Ca3InFeO6 (R-3c)

The starting structure is that of Sr3InNiO6 (R-3c), with Ni replaced by Fe, and Sr replaced by Ca.

VASP relaxed the atoms and the lattice in PBE+U, with PBE PAW potentials (O, Ca_pv, Fe_pv, In_d), a 520 eV cutoff, Gaussian smearing of 0.05 eV, U = 5.3 eV on Fe d and 4×4×4 k-points along the computed cell's own vectors. r2SCAN was run once at that geometry, with no U, from the same starting spins. The spins are collinear and spin–orbit coupling is left out, so no moment has an orbital part. An atom's moment is the part within a sphere round it, so the atoms' moments needn't add up to the cell's. In a test, such moments on V to Ni lay typically 0.2 to 0.4 μB from measured ordered moments. In a test, a search of spin orders like the one below ended with antiparallel spins for three in four known antiferromagnets, and with parallel ones for seven in eight ferromagnets.

Computing times, on virtual CPUs of a shared server
Method | k-points | Work | Runs | Total CPU time
PBE+U (VASP) | 4×4×4 | 1 cell of 22 atoms, relaxed | 8 | 1.8 h
r2SCAN (VASP) | 4×4×4 | 1 cell of 22 atoms, fixed geometry | 1 | 40 min
A total includes any relaxation, mostly from another method's geometry, and further runs for band edges, spin states, other properties or references, whose cells and meshes can differ.

The PBE+U formation energy is against the pure elements, each relaxed by the same method but with no U on Fe. It includes the fitted corrections of Wang et al. (2021) that the Materials Project uses: −0.687 eV for each O and −2.256 eV for each Fe. In a test on known compounds, such values lay typically 0.05 eV per atom from measured enthalpies, and over 0.18 in one case of ten. It doesn't show whether the crystal is stable against other compounds.

Property | Method and value
Net spin moment of the 22-atom cell | PBE+U gives 0.00 μB, r2SCAN gives 0.00 μB
Formation energy | PBE+U gives −2.620 eV/atom
Volume | PBE+U gives 12.80 Å³ per atom

In PBE+U the state given has antiparallel spins that cancel, and a gap at the computed k-points. Its spins started with sizes of 5 μB on Fe. The crystal was first relaxed from a start with parallel spins, and one other pattern of signs was then tried at that geometry. That lay 4 meV per atom of Fe below the first state, so it was relaxed in its turn and is the one given. The first had parallel spins, with a net moment of 10.00 μB for this cell. So small a difference leaves the true order open. The relaxation kept the symmetry of the atoms and their starting spins. Any distortions of under 0.02 Å were then averaged out.

The crystal is trigonal (R-3c). Its 22-atom cell in POSCAR format:
Ca3InFeO6
1.0
4.6911 2.7084 3.6944
-4.6911 2.7084 3.6944
0 -5.4168 3.6944
O Ca Fe In
12 6 2 2
Direct
0.048 0.7043 0.9126
0.7043 0.9126 0.048
0.9126 0.048 0.7043
0.548 0.4126 0.2043
0.4126 0.2043 0.548
0.2043 0.548 0.4126
0.952 0.2957 0.0874
0.2957 0.0874 0.952
0.0874 0.952 0.2957
0.452 0.5874 0.7957
0.5874 0.7957 0.452
0.7957 0.452 0.5874
0.1124 0.3876 0.75
0.3876 0.75 0.1124
0.75 0.1124 0.3876
0.6124 0.25 0.8876
0.25 0.8876 0.6124
0.8876 0.6124 0.25
0 0 0
0.5 0.5 0.5
0.75 0.75 0.75
0.25 0.25 0.25

Spin moments in μB, in the same order of atoms:
PBE+U: 0.09 0.09 0.09 −0.09 −0.09 −0.09 0.09 0.09 0.09 −0.09 −0.09 −0.09 0.00 0.00 0.00 0.00 0.00 0.00 4.24 −4.24 0.00 0.00
r2SCAN: 0.11 0.11 0.11 −0.11 −0.11 −0.11 0.11 0.11 0.11 −0.11 −0.11 −0.11 0.00 0.00 0.00 0.00 0.00 0.00 4.07 −4.07 0.00 0.00